TaNbCr2Mo2 (Imm2)

TaNbCr2Mo2 was modelled from TaCr2 (Fd-3m) by replacing 50% of the Ta by Nb in an ordered pattern, then making a 1 + 1 superlattice of Cr and V (001) planes, then replacing V by Mo.

VASP relaxed the cell in r2SCAN, with PBE PAW potentials (Cr, Nb_sv, Mo_sv, Ta_pv), a 500 eV cutoff, Gaussian smearing of 0.1 eV. That geometry also served for v2-sregTM (VASP). A copy was also relaxed with PBEsol (VASP) and the machine-learned potential PET-OMat-S.

Computing times, on virtual CPUs of a shared AMD EPYC server
Method | k-points | One run
r2SCAN (VASP) | 10×10×10 | not given
r2SCAN (GPAW) | 10×10×10 | 6.8 min on 8 CPUs
PBEsol (VASP) | 10×10×10 | not given
v2-sregTM (VASP) | 10×10×10 | not given
LAK (VASP) | 10×10×10 | not given
PET-OMat-S | n/a | under 1 s on 1 CPU
One run is the wall time to compute the 6-atom cell from scratch, at fixed geometry with those k-points, plus any analysis of its bands, orbitals and charges, which differs between methods.

The properties listed below are for a state with no moment on Cr. v2-sregTM is a simplified and regularised form of Tao and Mo's meta-GGA. The density of states is a broadened average over interpolated bands, and can be 20% or more from the value at the Fermi level itself.

data_TaNbCr2Mo2
_symmetry_space_group_name_H-M 'Imm2'
_symmetry_Int_Tables_number 44
_cell_length_a 5.013
_cell_length_b 5.18
_cell_length_c 7.113
_cell_angle_alpha 90
_cell_angle_beta 90
_cell_angle_gamma 90
loop_
_atom_site_label
_atom_site_fract_x
_atom_site_fract_y
_atom_site_fract_z
Mo1 0 0.2499 0.875
Cr1 0.25 0 0.1251
Nb1 0 0.5 0.2533
Ta1 0 0 0.4965

Property | r2SCAN | PBEsol | PET-OMat-S | v2-sregTM
Formation energy (eV/atom) | 0.124 | 0.031 | 0.005 | n/a
Volume per atom (Å³) | 15.39 | 15.10 | 15.59 | n/a
Bulk modulus (GPa) | n/a | n/a | 221 | n/a
Density of states at E_F (states/eV per atom) | 0.99 | 1.16 | n/a | 1.08

It has no band gap in r2SCAN, and the states at the Fermi level are mainly Cr d and Mo d.

At 0 K, PET-OMat-S finds no imaginary vibration in a supercell of 48 atoms. In r2SCAN it is unstable against its elements.